Computed properties of Li3Ga2AlS3O3 (P1)

This crystal was built from Li3Ga2AlO6 (C2/m; itself made from LiGaO2 by substitution) by replacing 50% of the O by S in an ordered pattern.

We optimised the atoms and lattice with plane-wave PBEsol in Quantum ESPRESSO. We then ran the hybrid PBE0@PBE (GPAW) and MS2 (GPAW) on the result.

Computing times, on virtual CPUs of a shared server
Method | k-points | One run
PBEsol (Quantum ESPRESSO) | 6×6×6 | not given
MS2 (GPAW) | 6×6×6 | 17 min on 8 CPUs
PBE0@PBE (GPAW) | 4×4×3 | 8.3 min on 4 CPUs
One run is the wall time to compute the 12-atom cell from scratch, at fixed geometry with those k-points, plus any analysis of its bands, orbitals and charges, which differs between methods.

An atom moved by 1.2 Å as the cell relaxed, so its bonds may not be those that it was built with. The formation energy's elemental references include the S8 molecule.

Property | Method and value
Band gap (eV) | PBEsol gives 2.38, PBE0@PBE gives 4.25, MS2 gives 2.88
Formation energy (eV/atom) | PBEsol gives −1.589
Volume per atom (Å³) | PBEsol gives 12.91
Harmonic-mean electron mass (m_e) | PBEsol gives 0.830

In PBEsol the gap is indirect; the valence edge is mainly S p; the conduction edge is mainly Ga s and S p. The machine-learned potential SevenNet-0 has no result, as it relaxes the crystal to another structure.

The crystal is triclinic, P1 (No. 1), with a = 5.350 Å, b = 5.764 Å, c = 5.859 Å, α = 78.8°, β = 63.1°, γ = 74.7°. Its sites are Li (0.833, 0.006, 0.215), (0.361, 0.840, 0.632), (0.431, 0.958, 0.022); S (0.093, 0.253, 0.350), (0.367, 0.319, 0.717), (0.875, 0.771, 0.651); O (0.596, 0.749, 0.257), (0.725, 0.342, 0.055), (0.183, 0.747, 0.044); Al (0.944, 0.561, 0.051); Ga (0.346, 0.547, 0.287), (0.746, 0.406, 0.720).